Relaxed structures: Y5Zn2Bi

One point defect at a time was put into Y5Zn2Bi: Zn vacancy; Zn-on-Y antisite (14-fold site); Y vacancy (12-fold site). The perfect cell has 32 atoms. Its lattice was held, and the atoms relaxed.

Y5Zn2Bi (I4/mcm), relaxed in r2SCAN:
{"group": "I4/mcm", "cell": {"a": 8.143, "c": 12.953}, "sites": [["Bi", "4a", 0, 0, 0.25], ["Y", "4c", 0, 0, 0], ["Y", "16l", 0.1538, 0.3462, 0.3583], ["Zn", "8h", 0.1386, 0.3614, 0]]}

Y5Zn2Bi (I4/mcm), relaxed in PBEsol:
{"group": "I4/mcm", "cell": {"a": 8.062, "c": 12.707}, "sites": [["Bi", "4a", 0, 0, 0.25], ["Y", "4c", 0, 0, 0], ["Y", "16l", 0.1534, 0.3466, 0.3577], ["Zn", "8h", 0.1394, 0.3606, 0]]}

A neutral Zn vacancy in Y5Zn2Bi (I4/mcm), 32-atom cell, relaxed in r2SCAN:
{"group": "Amm2", "cell": {"a": 12.953, "b": 11.515, "c": 11.515}, "sites": [["Bi", "8f", 0.251, 0.2485, 0.2505], ["Y", "4c", 0.1408, 0, 0.6545], ["Y", "4c", 0.1438, 0, 0.3464], ["Y", "4c", 0.3574, 0, 0.1446], ["Y", "4c", 0.3601, 0, 0.8388], ["Y", "4d", 0, 0.2475, 0.2466], ["Y", "4e", 0.5, 0.2354, 0.2605], ["Y", "8f", 0.1431, 0.1546, 0.9967], ["Y", "8f", 0.3599, 0.1499, 0.5093], ["Zn", "2a", 0, 0, 0.1356], ["Zn", "2a", 0, 0, 0.8615], ["Zn", "2b", 0.5, 0, 0.3635], ["Zn", "4d", 0, 0.1384, 0.4984], ["Zn", "4e", 0.5, 0.1413, 0.9972]]}

A neutral Zn vacancy in Y5Zn2Bi (I4/mcm), 32-atom cell, relaxed in PBEsol:
{"group": "Amm2", "cell": {"a": 12.707, "b": 11.401, "c": 11.401}, "sites": [["Bi", "8f", 0.2508, 0.2487, 0.2509], ["Y", "4c", 0.1406, 0, 0.6539], ["Y", "4c", 0.1447, 0, 0.3469], ["Y", "4c", 0.357, 0, 0.1448], ["Y", "4c", 0.3591, 0, 0.8388], ["Y", "4d", 0, 0.248, 0.2471], ["Y", "4e", 0.5, 0.2371, 0.259], ["Y", "8f", 0.1438, 0.154, 0.9975], ["Y", "8f", 0.3594, 0.1493, 0.5088], ["Zn", "2a", 0, 0, 0.137], ["Zn", "2a", 0, 0, 0.8615], ["Zn", "2b", 0.5, 0, 0.362], ["Zn", "4d", 0, 0.1394, 0.4984], ["Zn", "4e", 0.5, 0.1416, 0.9968]]}

A neutral Zn-on-Y antisite (14-fold site) in Y5Zn2Bi (I4/mcm), 32-atom cell, relaxed in r2SCAN:
{"group": "P4/m", "cell": {"a": 8.143, "c": 12.953}, "sites": [["Bi", "2g", 0, 0, 0.2505], ["Bi", "2h", 0.5, 0.5, 0.2485], ["Y", "1b", 0, 0, 0.5], ["Y", "1c", 0.5, 0.5, 0], ["Y", "1d", 0.5, 0.5, 0.5], ["Y", "8l", 0.1472, 0.6669, 0.1391], ["Y", "8l", 0.1556, 0.3463, 0.3569], ["Zn", "1a", 0, 0, 0], ["Zn", "4j", 0.1432, 0.3713, 0], ["Zn", "4k", 0.1365, 0.6373, 0.5]]}

A neutral Zn-on-Y antisite (14-fold site) in Y5Zn2Bi (I4/mcm), 32-atom cell, relaxed in PBEsol:
{"group": "P4/m", "cell": {"a": 8.062, "c": 12.707}, "sites": [["Bi", "2g", 0, 0, 0.249], ["Bi", "2h", 0.5, 0.5, 0.2484], ["Y", "1b", 0, 0, 0.5], ["Y", "1c", 0.5, 0.5, 0], ["Y", "1d", 0.5, 0.5, 0.5], ["Y", "8l", 0.1469, 0.6659, 0.1398], ["Y", "8l", 0.1549, 0.3468, 0.3564], ["Zn", "1a", 0, 0, 0], ["Zn", "4j", 0.1435, 0.3688, 0], ["Zn", "4k", 0.1374, 0.6385, 0.5]]}

A neutral Y vacancy (12-fold site) in Y5Zn2Bi (I4/mcm), 32-atom cell, relaxed in r2SCAN:
31
Lattice="-8.1425 0 0 0 -8.1425 0 0 0 12.9525" pbc="T T T"
Zn -2.91 -6.981 0.016
Zn -5.121 -1.05 0.004
Y -4.269 -3.924 0.167
Y -7.995 -0.198 0.167
Y -5.265 -6.849 1.814
Y -1.219 -5.291 1.779
Y -2.778 -1.193 1.814
Bi -0.034 -8.079 3.285
Bi -4.008 -4.105 3.285
Y -5.446 -1.374 4.404
Y -2.804 -6.875 4.632
Y -6.859 -5.337 4.65
Y -1.266 -2.788 4.65
Zn -5.178 -7.087 6.41
Zn -3.016 -1.107 6.41
Zn -1.108 -5.179 6.489
Y -4.102 -4.061 6.485
Zn -7.038 -2.966 6.475
Y -8.132 -0.031 6.485
Y -2.808 -6.88 8.31
Y -6.891 -5.356 8.306
Y -1.284 -2.82 8.306
Y -5.312 -1.241 8.318
Bi -8.133 -8.137 9.753
Bi -4.066 -4.061 9.753
Y -6.944 -2.873 11.025
Y -1.292 -5.363 11.13
Y -5.322 -6.827 11.156
Y -2.756 -1.251 11.156
Zn -7.059 -5.187 12.906
Zn -1.116 -2.987 12.906

A neutral Y vacancy (12-fold site) in Y5Zn2Bi (I4/mcm), 32-atom cell, relaxed in PBEsol:
31
Lattice="-8.062 0 0 0 -8.062 0 0 0 12.707" pbc="T T T"
Zn -2.874 -6.905 0.014
Zn -5.094 -1.063 0.011
Y -4.228 -3.897 0.15
Y -7.928 -0.197 0.15
Y -5.216 -6.785 1.79
Y -1.21 -5.241 1.771
Y -2.754 -1.185 1.79
Bi -0.032 -7.993 3.224
Bi -3.962 -4.063 3.224
Y -5.398 -1.367 4.303
Y -2.782 -6.813 4.539
Y -6.791 -5.269 4.555
Y -1.238 -2.76 4.555
Zn -5.137 -7.018 6.274
Zn -2.987 -1.106 6.274
Zn -1.104 -5.135 6.366
Y -4.055 -4.025 6.373
Zn -6.953 -2.922 6.367
Y -8.056 -0.024 6.373
Y -2.791 -6.822 8.159
Y -6.819 -5.296 8.152
Y -1.265 -2.788 8.152
Y -5.249 -1.218 8.17
Bi -8.052 -8.049 9.578
Bi -4.018 -4.021 9.578
Y -6.87 -2.839 10.792
Y -5.266 -6.769 10.936
Y -1.274 -5.305 10.899
Y -2.738 -1.235 10.936
Zn -6.994 -5.127 12.671
Zn -1.096 -2.963 12.671
